Orthorhombic HfV2TiSi8 from first principles

HfV2TiSi8 was built from HfZr2TiSi8 (Amm2; itself made from TiSi2 by substitution) by replacing Zr by Nb, then replacing Nb by V.

Structure relaxed by PBEsol in the program VASP. Relaxed separately: the machine-learned potential SevenNet-l3i5.

Computing times, on virtual CPUs of a shared server
Method | k-points | One run
PBEsol (VASP) | 8×8×4 | 4.6 min on 2 CPUs
SevenNet-l3i5 | n/a | 1.1 s on 1 CPU
One run is the wall time to compute the 12-atom cell from scratch, at fixed geometry with those k-points, plus any analysis of its bands, orbitals and charges, which differs between methods.

The density of states is a broadened average over interpolated bands, and can be 20% or more from the value at the Fermi level itself.

The crystal is orthorhombic (Amm2). Its primitive cell in fractional coordinates:
a, b, c = 3.501, 6.856, 7.153 Å; α, β, γ = 90°, 90°, 104.79°
Si 0.5678 0.1357 0.5
Si 0.4466 0.8931 0.2578
Si 0.2475 0.495 0.5
Si 0.7446 0.4891 0.2536
Si 0.5668 0.1335 0
Si 0.4466 0.8931 0.7422
Si 0.2383 0.4765 0
Si 0.7446 0.4891 0.7464
Ti 0.8953 0.7906 0.5
V 0.1029 0.2058 0.2576
V 0.1029 0.2058 0.7424
Hf 0.8963 0.7926 0

At 0 K, SevenNet-l3i5 finds it unstable, with imaginary vibration in a supercell of 48 atoms (down to 33i cm⁻¹).

Method | Formation energy (eV/atom) | Volume per atom (Å³) | Bulk modulus (GPa) | Density of states within 0.4 eV of E_F (states/eV per atom)
PBEsol | −0.502 | 13.84 | n/a | 0.51
SevenNet-l3i5 | −0.468 | 14.33 | 159 | n/a

It has no band gap in PBEsol.